Relaxed structures: LaS2

In LaS2, one S atom in 32 (site 2 of 3) was replaced by Cl, Se or Sb. All runs used one cell of 48 atoms, in which the atoms and the lattice relaxed.

LaS2 (Pnma), relaxed in r2SCAN:
{"group": "Pnma", "cell": {"a": 8.184, "b": 16.429, "c": 4.164}, "sites": [["La", "8d", 0.1302, 0.1117, 0.2158], ["S", "4c", 0.0995, 0.25, 0.659], ["S", "4c", 0.1062, 0.75, 0.6433], ["S", "8d", 0.1255, 0.5672, 0.2379]]}

LaS2 (Pnma), relaxed in PBEsol:
{"group": "Pnma", "cell": {"a": 8.041, "b": 16.195, "c": 4.082}, "sites": [["La", "8d", 0.1292, 0.1121, 0.2216], ["S", "4c", 0.0996, 0.25, 0.6738], ["S", "4c", 0.1109, 0.75, 0.6381], ["S", "8d", 0.1252, 0.5675, 0.2401]]}

LaS2 (Pnma), relaxed in r2SCAN+SOC:
{"group": "Pnma", "cell": {"a": 8.183, "b": 16.429, "c": 4.164}, "sites": [["La", "8d", 0.1302, 0.1117, 0.2158], ["S", "4c", 0.0995, 0.25, 0.6591], ["S", "4c", 0.1062, 0.75, 0.6433], ["S", "8d", 0.1255, 0.5672, 0.2379]]}

Cl substituting for S (site 2 of 3) in LaS2 (Pnma), 1 in 32, relaxed in r2SCAN:
48
Lattice="-0.0026 0 8.2451 8.1957 0 4.12 0 16.536 0" pbc="T T T"
La 1.038 1.749 0.957
La 1.038 6.519 0.957
S 1.021 9.4 0.985
S 1.021 15.404 0.985
S 0.881 12.402 2.644
S 0.787 4.134 2.795
S 3.064 1.118 3.03
S 3.064 7.15 3.03
La 3.039 10.116 2.966
La 3.039 14.688 2.966
S 4.85 4.134 3.485
S 4.973 12.402 3.527
S 3.193 4.134 4.765
S 3.285 12.402 4.783
La 1.044 1.825 5.075
La 1.044 6.443 5.075
S 1.027 9.372 5.118
S 1.027 15.432 5.118
La 5.105 1.747 5.203
La 5.105 6.521 5.203
S 5.114 9.414 5.186
S 5.114 15.39 5.186
S 7.385 12.402 5.512
S 7.199 4.134 5.845
S 0.873 12.402 6.76
S 0.678 4.134 7.008
S 5.56 4.134 7.114
La 3.038 10.118 7.091
La 3.038 14.686 7.091
S 3.073 1.128 7.2
S 7.179 1.08 7.243
S 3.073 7.14 7.2
S 7.179 7.188 7.243
La 7.139 10.126 7.342
La 7.139 14.678 7.342
S 4.968 12.402 7.663
Cl 3.179 4.134 8.873
S 3.277 12.402 8.914
La 5.152 1.819 9.326
La 5.152 6.449 9.326
S 5.117 9.366 9.309
S 5.117 15.438 9.309
S 7.378 12.402 9.625
S 7.303 4.134 9.753
S 7.152 1.112 11.365
S 7.152 7.156 11.365
La 7.132 10.121 11.451
La 7.132 14.683 11.451

Cl substituting for S (site 2 of 3) in LaS2 (Pnma), 1 in 32, relaxed in PBEsol:
48
Lattice="-0.004 0 8.0903 8.06 0 4.0412 0 16.2798 0" pbc="T T T"
La 1.014 1.739 0.954
La 1.014 6.4 0.954
S 1 9.257 0.972
S 1 15.163 0.972
S 0.9 12.21 2.575
S 0.804 4.07 2.811
La 2.992 9.965 2.926
La 2.992 14.455 2.926
S 3.014 1.106 2.979
S 3.014 7.034 2.979
S 4.786 4.07 3.357
S 4.925 12.21 3.479
S 3.123 4.07 4.652
S 3.225 12.21 4.749
La 1.021 1.802 4.989
La 1.021 6.338 4.989
S 1.004 9.232 5.025
S 1.004 15.187 5.025
La 5.023 1.727 5.095
La 5.023 6.413 5.095
S 5.027 9.273 5.083
S 5.027 15.146 5.083
S 7.258 12.21 5.348
S 7.083 4.07 5.725
S 0.893 12.21 6.614
S 0.659 4.07 6.909
S 5.433 4.07 7.002
La 2.991 9.966 6.975
La 2.991 14.454 6.975
S 3.019 1.117 7.065
S 7.056 1.075 7.102
S 3.019 7.023 7.065
S 7.056 7.065 7.102
La 7.023 9.974 7.182
La 7.023 14.446 7.182
S 4.919 12.21 7.536
Cl 3.087 4.07 8.676
S 3.217 12.21 8.803
La 5.058 1.804 9.142
La 5.058 6.336 9.142
S 5.028 9.225 9.127
S 5.028 15.195 9.127
S 7.25 12.21 9.387
S 7.138 4.07 9.58
S 7.035 1.103 11.145
S 7.035 7.037 11.145
La 7.017 9.969 11.215
La 7.017 14.451 11.215

Cl substituting for S (site 2 of 3) in LaS2 (Pnma), 1 in 32, relaxed in r2SCAN+SOC:
48
Lattice="-0.0026 0 8.2447 8.1959 0 4.1198 0 16.5377 0" pbc="T T T"
La 1.038 1.75 0.958
La 1.038 6.519 0.958
S 1.021 9.401 0.985
S 1.021 15.405 0.985
S 0.881 12.403 2.644
S 0.788 4.134 2.795
S 3.064 1.118 3.03
S 3.064 7.151 3.03
La 3.04 10.118 2.966
La 3.04 14.689 2.966
S 4.85 4.134 3.484
S 4.973 12.403 3.527
S 3.192 4.134 4.764
S 3.285 12.403 4.783
La 1.044 1.825 5.075
La 1.044 6.444 5.075
S 1.027 9.373 5.118
S 1.027 15.434 5.118
La 5.105 1.747 5.203
La 5.105 6.522 5.203
S 5.114 9.415 5.186
S 5.114 15.392 5.186
S 7.385 12.403 5.512
S 7.2 4.134 5.844
S 0.873 12.403 6.76
S 0.679 4.134 7.008
S 5.56 4.134 7.114
La 3.038 10.12 7.091
La 3.038 14.687 7.091
S 3.072 1.128 7.2
S 7.179 1.08 7.243
S 3.072 7.141 7.2
S 7.179 7.189 7.243
La 7.139 10.127 7.341
La 7.139 14.679 7.341
S 4.969 12.403 7.662
Cl 3.18 4.134 8.872
S 3.277 12.403 8.914
La 5.152 1.82 9.325
La 5.152 6.449 9.325
S 5.117 9.367 9.308
S 5.117 15.44 9.308
S 7.378 12.403 9.625
S 7.303 4.134 9.754
S 7.152 1.112 11.365
S 7.152 7.157 11.365
La 7.132 10.122 11.45
La 7.132 14.685 11.45

Cl substituting for S (site 2 of 3) in LaS2 (Pnma), 1 in 32, relaxed in HSE06:
48
Lattice="-0.0021 0 8.2241 8.1609 0 4.11 0 16.4519 0" pbc="T T T"
La 1.031 1.735 0.956
La 1.031 6.491 0.956
S 1.015 9.361 0.985
S 1.015 15.317 0.985
S 0.873 12.339 2.639
S 0.78 4.113 2.778
S 3.051 1.112 3.025
S 3.051 7.114 3.025
La 3.028 10.065 2.959
La 3.028 14.613 2.959
S 4.828 4.113 3.485
S 4.947 12.339 3.518
S 3.178 4.113 4.757
S 3.272 12.339 4.767
La 1.038 1.814 5.066
La 1.038 6.411 5.066
S 1.021 9.329 5.107
S 1.021 15.348 5.107
La 5.079 1.738 5.19
La 5.079 6.488 5.19
S 5.092 9.372 5.172
S 5.092 15.305 5.172
S 7.355 12.339 5.504
S 7.171 4.113 5.829
S 0.864 12.339 6.744
S 0.681 4.113 6.987
S 5.542 4.113 7.092
La 3.026 10.069 7.072
La 3.026 14.609 7.072
S 3.059 1.116 7.183
S 7.149 1.077 7.222
S 3.059 7.11 7.183
S 7.149 7.149 7.222
La 7.11 10.075 7.323
La 7.11 14.603 7.323
S 4.945 12.339 7.643
Cl 3.181 4.113 8.847
S 3.266 12.339 8.887
La 5.131 1.807 9.302
La 5.131 6.419 9.302
S 5.095 9.324 9.284
S 5.095 15.354 9.284
S 7.348 12.339 9.606
S 7.279 4.113 9.727
S 7.122 1.106 11.335
S 7.122 7.12 11.335
La 7.102 10.069 11.421
La 7.102 14.609 11.421

Se substituting for S (site 2 of 3) in LaS2 (Pnma), 1 in 32, relaxed in r2SCAN:
48
Lattice="0.0063 0 8.3284 8.2056 0 4.1704 0 16.4574 0" pbc="T T T"
La 1.043 1.793 0.908
La 1.043 6.436 0.908
S 1.029 9.356 0.991
S 1.029 15.33 0.991
S 0.83 4.114 2.727
S 0.87 12.343 2.681
La 3.036 10.069 2.985
La 3.036 14.617 2.985
S 3.08 1.095 3.079
S 3.08 7.134 3.079
S 4.935 4.114 3.523
S 4.972 12.343 3.572
S 3.237 4.114 4.764
S 3.288 12.343 4.83
La 1.078 1.838 5.065
La 1.078 6.391 5.065
S 1.032 9.337 5.156
S 1.032 15.349 5.156
S 5.138 9.336 5.263
S 5.138 15.35 5.263
La 5.168 1.841 5.359
La 5.168 6.388 5.359
S 7.356 4.114 5.636
S 7.392 12.343 5.593
S 0.872 12.343 6.841
S 0.806 4.114 6.897
La 3.039 10.071 7.142
La 3.039 14.615 7.142
S 3.072 1.094 7.24
S 3.072 7.135 7.24
S 7.186 1.096 7.341
S 7.186 7.133 7.341
La 7.14 10.072 7.438
La 7.14 14.614 7.438
S 4.983 4.114 7.64
S 4.977 12.343 7.733
Se 3.163 4.114 8.985
S 3.293 12.343 8.99
S 5.139 9.342 9.424
S 5.139 15.344 9.424
La 5.193 1.819 9.512
La 5.193 6.41 9.512
S 7.339 4.114 9.788
S 7.393 12.343 9.754
S 7.177 1.096 11.505
S 7.177 7.132 11.505
La 7.141 10.073 11.6
La 7.141 14.613 11.6

Se substituting for S (site 2 of 3) in LaS2 (Pnma), 1 in 32, relaxed in PBEsol:
48
Lattice="0.0049 0 8.1623 8.0668 0 4.086 0 16.2204 0" pbc="T T T"
La 1.016 1.769 0.91
La 1.016 6.341 0.91
S 1.009 9.23 0.978
S 1.009 15.101 0.978
S 0.892 12.165 2.607
S 0.817 4.055 2.724
La 2.991 9.93 2.947
La 2.991 14.4 2.947
S 3.028 1.086 3.024
S 3.028 7.024 3.024
S 4.854 4.055 3.391
S 4.924 12.165 3.521
S 3.149 4.055 4.649
S 3.229 12.165 4.792
La 1.053 1.82 4.986
La 1.053 6.29 4.986
S 1.011 9.206 5.061
S 5.048 9.207 5.149
S 1.011 15.124 5.061
S 5.048 15.123 5.149
La 5.073 1.82 5.228
La 5.073 6.29 5.228
S 7.265 12.165 5.422
S 7.193 4.055 5.537
S 0.893 12.165 6.683
S 0.797 4.055 6.827
La 2.993 9.932 7.022
La 2.993 14.398 7.022
S 3.022 1.085 7.104
S 3.022 7.025 7.104
S 7.065 1.086 7.187
S 7.065 7.025 7.187
La 7.025 9.934 7.267
La 7.025 14.397 7.267
S 4.909 4.055 7.429
S 4.928 12.165 7.6
Se 3.076 4.055 8.793
S 3.234 12.165 8.87
S 5.047 9.214 9.228
S 5.047 15.116 9.228
La 5.097 1.8 9.299
La 5.097 6.311 9.299
S 7.264 12.165 9.499
S 7.181 4.055 9.611
S 7.056 1.085 11.265
S 7.056 7.026 11.265
La 7.025 9.935 11.346
La 7.025 14.395 11.346

Se substituting for S (site 2 of 3) in LaS2 (Pnma), 1 in 32, relaxed in r2SCAN+SOC:
48
Lattice="0.0062 0 8.3279 8.2052 0 4.17 0 16.4584 0" pbc="T T T"
La 1.042 1.793 0.908
La 1.042 6.436 0.908
S 1.029 9.356 0.991
S 1.029 15.331 0.991
S 0.83 4.115 2.727
S 0.87 12.344 2.681
La 3.036 10.069 2.985
La 3.036 14.618 2.985
S 3.08 1.095 3.079
S 3.08 7.135 3.079
S 4.935 4.115 3.523
S 4.972 12.344 3.571
S 3.237 4.115 4.763
S 3.287 12.344 4.829
La 1.078 1.838 5.065
La 1.078 6.391 5.065
S 1.032 9.337 5.156
S 1.032 15.35 5.156
S 5.137 9.337 5.262
S 5.137 15.351 5.262
La 5.167 1.841 5.358
La 5.167 6.388 5.358
S 7.355 4.115 5.636
S 7.392 12.344 5.593
S 0.872 12.344 6.841
S 0.806 4.115 6.898
La 3.039 10.072 7.142
La 3.039 14.616 7.142
S 3.072 1.094 7.239
S 3.072 7.135 7.239
S 7.185 1.096 7.34
S 7.185 7.133 7.34
La 7.14 10.073 7.437
La 7.14 14.615 7.437
S 4.983 4.115 7.638
S 4.977 12.344 7.733
Se 3.163 4.115 8.984
S 3.292 12.344 8.99
S 5.138 9.343 9.423
S 5.138 15.345 9.423
La 5.192 1.819 9.511
La 5.192 6.41 9.511
S 7.339 4.115 9.788
S 7.392 12.344 9.754
S 7.177 1.097 11.504
S 7.177 7.133 11.504
La 7.141 10.073 11.599
La 7.141 14.614 11.599

Se substituting for S (site 2 of 3) in LaS2 (Pnma), 1 in 32, relaxed in HSE06:
48
Lattice="0.0062 0 8.3031 8.1769 0 4.1577 0 16.3702 0" pbc="T T T"
La 1.037 1.784 0.906
La 1.037 6.401 0.906
S 1.025 9.309 0.991
S 1.025 15.246 0.991
S 0.827 4.093 2.713
S 0.864 12.278 2.673
La 3.028 10.015 2.978
La 3.028 14.54 2.978
S 3.069 1.092 3.073
S 3.069 7.094 3.073
S 4.916 4.093 3.516
S 4.951 12.278 3.561
S 3.23 4.093 4.749
S 3.278 12.278 4.81
La 1.072 1.829 5.051
La 1.072 6.357 5.051
S 1.028 9.289 5.143
S 1.028 15.266 5.143
S 5.119 9.289 5.244
S 5.119 15.266 5.244
La 5.147 1.832 5.341
La 5.147 6.354 5.341
S 7.334 4.093 5.621
S 7.369 12.278 5.581
S 0.865 12.278 6.82
S 0.8 4.093 6.871
La 3.031 10.018 7.122
La 3.031 14.537 7.122
S 3.062 1.091 7.221
S 3.062 7.094 7.221
S 7.161 1.093 7.316
S 7.161 7.092 7.316
La 7.118 10.019 7.414
La 7.118 14.536 7.414
S 4.959 4.093 7.622
S 4.956 12.278 7.71
Se 3.155 4.093 8.955
S 3.283 12.278 8.958
S 5.12 9.296 9.393
S 5.12 15.259 9.393
La 5.172 1.808 9.482
La 5.172 6.377 9.482
S 7.369 12.278 9.73
S 7.316 4.093 9.758
S 7.153 1.093 11.467
S 7.153 7.092 11.467
La 7.119 10.02 11.564
La 7.119 14.536 11.564

Sb substituting for S (site 2 of 3) in LaS2 (Pnma), 1 in 32, relaxed in r2SCAN:
48
Lattice="-0.0041 0 8.2765 8.2111 0 4.1345 0 16.585 0" pbc="T T T"
La 1.006 1.679 0.967
La 1.006 6.614 0.967
S 1.035 9.489 0.99
S 1.035 15.388 0.99
S 0.738 4.146 2.668
S 0.878 12.439 2.676
La 3.041 10.148 2.989
La 3.041 14.729 2.989
S 3.067 1.085 3.1
S 3.067 7.208 3.1
S 4.855 4.146 3.314
S 4.971 12.439 3.556
S 3.247 4.146 4.697
S 3.284 12.439 4.812
La 1.032 1.911 5.13
La 1.032 6.381 5.13
S 1.011 9.389 5.14
S 1.011 15.488 5.14
S 5.144 9.413 5.217
S 5.144 15.464 5.217
La 5.144 1.842 5.267
La 5.144 6.45 5.267
S 7.353 4.146 5.482
S 7.403 12.439 5.554
S 0.867 12.439 6.786
La 3.04 10.164 7.092
La 3.04 14.714 7.092
S 3.079 1.06 7.185
S 1.263 4.146 7.186
S 3.079 7.233 7.185
S 7.189 1.082 7.272
S 7.189 7.211 7.272
La 7.146 10.165 7.386
La 7.146 14.712 7.386
S 5.028 4.146 7.5
S 4.983 12.439 7.681
Sb 3.044 4.146 8.935
S 3.294 12.439 8.93
La 5.206 1.77 9.386
La 5.206 6.523 9.386
S 5.131 9.444 9.361
S 5.131 15.433 9.361
S 7.207 4.146 9.594
S 7.386 12.439 9.672
S 7.173 1.077 11.418
S 7.173 7.215 11.418
La 7.139 10.172 11.51
La 7.139 14.705 11.51

Sb substituting for S (site 2 of 3) in LaS2 (Pnma), 1 in 32, relaxed in PBEsol:
48
Lattice="-0.0029 0 8.1118 8.0747 0 4.0534 0 16.3464 0" pbc="T T T"
La 0.98 1.66 0.957
La 0.98 6.514 0.957
S 1.014 9.362 0.976
S 1.014 15.158 0.976
S 0.9 12.26 2.602
S 0.733 4.087 2.677
S 3.019 1.076 3.042
S 3.019 7.097 3.042
La 2.995 10.011 2.95
La 2.995 14.508 2.95
S 4.807 4.087 3.195
S 4.924 12.26 3.508
S 3.165 4.087 4.592
S 3.223 12.26 4.776
La 1.014 1.886 5.031
La 1.014 6.287 5.031
S 0.993 9.257 5.044
S 0.993 15.263 5.044
La 5.056 1.826 5.148
La 5.056 6.347 5.148
S 5.054 9.28 5.108
S 5.054 15.24 5.108
S 7.21 4.087 5.381
S 7.278 12.26 5.384
S 0.892 12.26 6.628
S 1.182 4.087 7.045
La 2.995 10.02 6.974
La 2.995 14.5 6.974
S 3.027 1.062 7.051
S 7.07 1.069 7.122
S 3.027 7.111 7.051
S 7.07 7.104 7.122
La 7.032 10.025 7.216
La 7.032 14.494 7.216
S 4.962 4.087 7.329
S 4.934 12.26 7.546
Sb 2.993 4.087 8.806
S 3.238 12.26 8.81
La 5.112 1.735 9.186
La 5.112 6.439 9.186
S 5.041 9.323 9.166
S 5.041 15.196 9.166
S 7.055 4.087 9.435
S 7.263 12.26 9.42
S 7.054 1.06 11.184
S 7.054 7.113 11.184
La 7.026 10.035 11.261
La 7.026 14.485 11.261

Sb substituting for S (site 2 of 3) in LaS2 (Pnma), 1 in 32, relaxed in r2SCAN+SOC:
48
Lattice="-0.0043 0 8.2761 8.2115 0 4.1342 0 16.5825 0" pbc="T T T"
La 1.006 1.68 0.967
La 1.006 6.612 0.967
S 1.035 9.487 0.99
S 1.035 15.387 0.99
S 0.739 4.146 2.668
S 0.878 12.437 2.676
La 3.041 10.147 2.988
La 3.041 14.727 2.988
S 3.068 1.085 3.099
S 3.068 7.206 3.099
S 4.856 4.146 3.314
S 4.971 12.437 3.556
S 3.247 4.146 4.697
S 3.284 12.437 4.812
La 1.032 1.911 5.129
La 1.032 6.38 5.129
S 1.011 9.388 5.14
S 1.011 15.486 5.14
S 5.144 9.412 5.217
S 5.144 15.462 5.217
La 5.145 1.842 5.268
La 5.145 6.449 5.268
S 7.352 4.146 5.482
S 7.403 12.437 5.553
S 0.866 12.437 6.786
La 3.04 10.162 7.092
La 3.04 14.711 7.092
S 3.079 1.06 7.185
S 1.259 4.146 7.184
S 3.079 7.232 7.185
S 7.189 1.081 7.271
S 7.189 7.21 7.271
La 7.146 10.164 7.386
La 7.146 14.71 7.386
S 5.03 4.146 7.499
S 4.983 12.437 7.681
Sb 3.044 4.146 8.933
S 3.294 12.437 8.93
La 5.206 1.77 9.386
La 5.206 6.521 9.386
S 5.131 9.443 9.361
S 5.131 15.431 9.361
S 7.209 4.146 9.592
S 7.386 12.437 9.671
S 7.173 1.077 11.418
S 7.173 7.214 11.418
La 7.139 10.171 11.51
La 7.139 14.703 11.51

Sb substituting for S (site 2 of 3) in LaS2 (Pnma), 1 in 32, relaxed in HSE06:
48
Lattice="-0.0166 0 8.2497 8.172 0 4.1088 0 16.499 0" pbc="T T T"
La 0.996 1.683 0.957
La 0.996 6.567 0.957
S 1.029 9.438 0.987
S 1.029 15.31 0.987
S 0.725 4.125 2.647
S 0.868 12.374 2.666
La 3.025 10.096 2.975
La 3.025 14.652 2.975
S 3.053 1.083 3.085
S 3.053 7.166 3.085
S 4.821 4.125 3.302
S 4.94 12.374 3.539
S 3.234 4.125 4.68
S 3.266 12.374 4.787
La 1.026 1.896 5.102
La 1.026 6.354 5.102
S 1.001 9.344 5.122
S 1.001 15.405 5.122
La 5.119 1.837 5.245
La 5.119 6.412 5.245
S 5.114 9.365 5.191
S 5.114 15.383 5.191
S 7.306 4.125 5.431
S 7.366 12.374 5.526
S 0.852 12.374 6.764
S 1.204 4.125 7.129
La 3.02 10.11 7.066
La 3.02 14.639 7.066
S 3.056 1.062 7.158
S 7.148 1.078 7.238
S 3.056 7.188 7.158
S 7.148 7.171 7.238
La 7.107 10.114 7.349
La 7.107 14.635 7.349
S 5.026 4.125 7.523
S 4.946 12.374 7.649
Sb 3.022 4.125 8.884
S 3.269 12.374 8.89
S 5.094 9.404 9.319
S 5.094 15.345 9.319
La 5.166 1.75 9.355
La 5.166 6.5 9.355
S 7.191 4.125 9.589
S 7.344 12.374 9.631
S 7.125 1.064 11.369
S 7.125 7.185 11.369
La 7.094 10.123 11.464
La 7.094 14.625 11.464
